Relaxed structures: ScAlO3

Films of ScAlO3 with (001) faces were cut to different thicknesses. Each has the bulk's composition, and bare surfaces. Indices refer to the conventional cell of the ordered crystal (C2/m). The in-plane lattice was held at the bulk's, and all atoms relaxed.

The (001) surface of ScAlO3 (C2/m), 5.8 Å film, relaxed in PBE (Quantum ESPRESSO):
10
Lattice="3.1372 0 0 -1.5686 6.3712 0 0 0 17.893" pbc="T T F"
O 0 1.877 6.708
O 0 5.646 6.96
Al 0 0.223 7.261
Sc 0 3.553 7.591
O 1.569 3.606 8.797
O 0 0.36 9.096
Sc 1.569 0.413 10.302
Al 1.569 3.743 10.632
O 0 4.691 10.933
O 1.569 2.089 11.185

The (001) surface of ScAlO3 (C2/m), 11.5 Å film, relaxed in PBE (Quantum ESPRESSO):
20
Lattice="3.1372 0 0 -1.5686 6.3712 0 0 0 23.6612" pbc="T T F"
O 0 1.74 6.657
O 0 5.593 7.167
Al 0 0.187 7.465
Sc 0 3.426 7.482
O 1.569 3.316 8.672
O 0 0.521 9.286
Al 1.569 3.869 10.351
O 0 4.727 10.481
Sc 1.569 0.476 10.593
O 1.569 2.482 11.481
O 0 0.281 12.18
Sc 0 2.288 13.068
O 0 4.407 13.18
Al 1.569 5.265 13.31
O 1.569 2.242 14.376
O 1.569 5.818 14.99
Al 1.569 2.576 16.196
Sc 0 5.709 16.179
O 0 3.541 16.494
O 1.569 1.023 17.004

The (001) surface of ScAlO3 (C2/m), 17.3 Å film, relaxed in PBE (Quantum ESPRESSO):
30
Lattice="3.1372 0 0 -1.5686 6.3712 0 0 0 29.4295" pbc="T T F"
O 0 1.752 6.672
O 0 5.613 7.174
Al 0 0.201 7.484
Sc 0 3.448 7.473
O 1.569 3.359 8.661
O 0 0.514 9.31
Al 1.569 3.898 10.343
O 0 4.731 10.507
Sc 1.569 0.461 10.624
O 1.569 2.496 11.447
O 0 0.295 12.214
Sc 0 2.335 12.981
O 0 4.463 13.26
Al 1.569 5.355 13.46
O 1.569 2.08 14.258
O 1.569 5.852 15.171
Al 1.569 2.577 15.97
O 0 3.469 16.169
Sc 0 5.597 16.448
O 1.569 1.266 17.216
O 1.569 5.436 17.982
Sc 0 1.1 18.805
O 0 3.201 18.923
Al 1.569 4.034 19.087
O 1.569 1.046 20.12
O 1.569 4.573 20.768
Al 1.569 1.36 21.945
Sc 0 4.483 21.956
O 0 2.319 22.255
O 0 6.18 22.757
